Crystal record: MoReS3Se (Cm)

The starting structure is that of MoS2 (R3m), with 1/2 of the Mo replaced by Re and 1/4 of the S replaced by Se in one ordered arrangement.

Structure relaxed by r2SCAN+D3(BJ) in our DFT code. Also run on that structure: the hybrid HSE06+D3(BJ) (our DFT code). Relaxed separately: rVV10 (our DFT code).

Computing times, on virtual CPUs of a shared Intel Xeon server
Method | k-points | One run
r2SCAN+D3(BJ) (our DFT code) | 12×7×12 | 1.8 min on 4 CPUs
r2SCAN+D3(BJ) (VASP) | 12×7×12 | not given
rVV10 (our DFT code) | 12×7×12 | 2.3 min on 2 CPUs
r2SCAN+SOC (our DFT code) | 12×7×12 | 8.7 min on 4 CPUs
HSE06+D3(BJ) (our DFT code) | 11×7×11 | 6.3 min on 12 CPUs
One run is the wall time to compute the 6-atom cell from scratch, at fixed geometry with those k-points, plus any analysis of its bands, orbitals and charges, which differs between methods.

The formation energy's elemental references include the S8 molecule. HSE06+D3(BJ) tends to make a metal's bands too wide and its moments too large, so a GGA is often nearer to measurement. The density of states is a broadened average over interpolated bands, and can be 20% or more from the value at the Fermi level itself.

{"space_group": "Cm (No. 8)", "abc_angstrom": [12.668, 3.182, 5.531], "angles": [90, 98.39, 90], "sites": [["S", "2a", 0.8845, 0, 0.2956], ["S", "2a", 0.1217, 0, 0.3738], ["S", "2a", 0.6288, 0, 0.8765], ["Se", "2a", 0.3612, 0, 0.7864], ["Mo", "2a", 0.0026, 0, 0.9839], ["Re", "2a", 0.5033, 0, 0.5177]]}

Method | Formation energy (eV/atom) | Volume per atom (Å³) | Density of states at E_F (states/eV per atom)
r2SCAN+D3(BJ) | −0.674 | 18.38 | 0.47
HSE06+D3(BJ) | n/a | n/a | 0.35
rVV10 | −0.580 | 19.06 | 0.51

It has no band gap in r2SCAN+D3(BJ), and the states at the Fermi level are mainly Re d and Mo d. It has none in HSE06+D3(BJ) either.